Orthorhombic Ru2RhPt from first principles

The starting structure is that of Ru (P6_3/mmc), with 1/4 of the Ru replaced by Pt and 1/4 of the Ru replaced by Rh in one ordered arrangement.

PBEsol: plane-wave DFT (VASP), gave the structure
PET-MAD-S 1.6: machine-learned potential, relaxed for itself

Computing times, on virtual CPUs of a shared server
Method | k-points | One run
PBEsol (VASP) | 14×9×8 | 82 s on 1 CPU
SCAN (VASP) | 14×9×8 | 2.2 min on 2 CPUs
PET-MAD-S 1.6 | n/a | under 1 s on 1 CPU
One run is the wall time to compute the 4-atom cell from scratch, at fixed geometry with those k-points, plus any analysis of its bands, orbitals and charges, which differs between methods.

The density of states is a broadened average over interpolated bands, and can be 20% or more from the value at the Fermi level itself.

The crystal is orthorhombic (Pmm2). Its primitive cell in JSON:
{"lattice_angstrom": [[2.7112, 0.0, 0.0], [0.0, 4.3365, 0.0], [0.0, 0.0, 4.6917]], "species": ["Ru", "Ru", "Rh", "Pt"], "fractional": [[0.5, 0.5, 0.6706], [0.0, 0.5, 0.1627], [0.0, 0.0, 0.8327], [0.5, 0.0, 0.334]]}

Formation energy (eV/atom): PBEsol gives 0.064, PET-MAD-S 1.6 gives 0.066
Bulk modulus (GPa): PBEsol gives 321, PET-MAD-S 1.6 gives 285
Density of states within 0.4 eV of E_F (states/eV per atom): PBEsol gives 1.26
Shear modulus (GPa): PBEsol gives 126, PET-MAD-S 1.6 gives 116

At 0 K, PBEsol finds no imaginary vibration at the zone centre. In PBEsol it is unstable against its elements.